Ta5VC3 (P3m1)

Ta5VC3 was built from Ta5NbC3 (P3m1; itself made from Ta2C by substitution) by replacing Nb by V.

How was it computed?
Structure relaxed by r2SCAN in our DFT code. Relaxed separately: PBEsol (our DFT code).

Computing times, on virtual CPUs of a shared Intel Xeon server
Method | k-points | One run
r2SCAN (our DFT code) | 13×13×2 | 1.8 min on 1 CPU
PBEsol (our DFT code) | 13×13×2 | 65 s on 1 CPU
r2SCAN-L (VASP) | 13×13×2 | not given
r2SCAN+D3(BJ)-ATM (our DFT code) | 13×13×2 | 62 s on 1 CPU
HSE06 (our DFT code) | 12×12×2 | 2.2 min on 4 CPUs
PBEsol+DMFT (w2dynamics) | 14×14×4 | not given
One run is the wall time to compute the 9-atom cell from scratch, at fixed geometry with those k-points, plus any analysis of its bands, orbitals and charges, which differs between methods. DMFT's k-points and times are for primitive cells, which can have fewer atoms, and one run covers its bands and all the iterations of its loop.

The formation energy's elemental references include diamond-cubic C. The resistivity is only the part that phonons cause in a perfect, ordered crystal, by the Boltzmann equation with harmonic phonons and no thermal expansion. In tests, half of 74 compounds measured 1.1 to 2 times r2SCAN's value, or 1.2 to 2.1 times PBEsol's, in part from their defects. A quarter measured more, carbides often several times as much, and a few about a third less than was computed. Spin-orbit coupling is left out, and can matter with Ta: in tests with Ta, W, Re, Ir and Pt, leaving it out put the resistivity 4 to 36% low. The mean over directions is the inverse of the mean conductivity, and is near a polycrystal's value.

Where are the atoms?
The crystal is trigonal (P3m1). Its primitive cell in extended XYZ format, in Å:
9
Lattice="3.0822 0 0 -1.5411 2.6693 0 0 0 14.6005" pbc="T T T"
C 0 0 14.516
C 0 0 4.887
C 0 0 9.861
V 0 1.78 10.932
Ta 0 1.78 1.177
Ta 1.541 0.89 3.626
Ta 0 1.78 6.149
Ta 1.541 0.89 8.595
Ta 1.541 0.89 13.258

What is known of its stability?
At 0 K, r2SCAN finds no imaginary vibration in a supercell of 450 atoms.

What does the calculation predict?
Property | Method and value
Formation energy (eV/atom) | r2SCAN gives −0.681, PBEsol gives −0.616
Volume per atom (Å³) | r2SCAN gives 13.35, PBEsol gives 13.15
Resistivity from phonons at 300 K (mean over directions), in μΩ cm | r2SCAN gives 22.0, PBEsol gives 23.2
Bulk modulus (GPa) | PBEsol gives 263

It has no band gap in r2SCAN, and the states at the Fermi level are mainly Ta d and V d. It has none in HSE06 either. Dynamical mean-field theory (PBEsol+DMFT in w2dynamics; U = 4.9 eV and J = 0.64 eV on V d) describes the paramagnet at 600 K. Such results depend on U and J. The paramagnet is a Fermi liquid. It has a mass enhancement of 1.1 and no large unscreened d moment.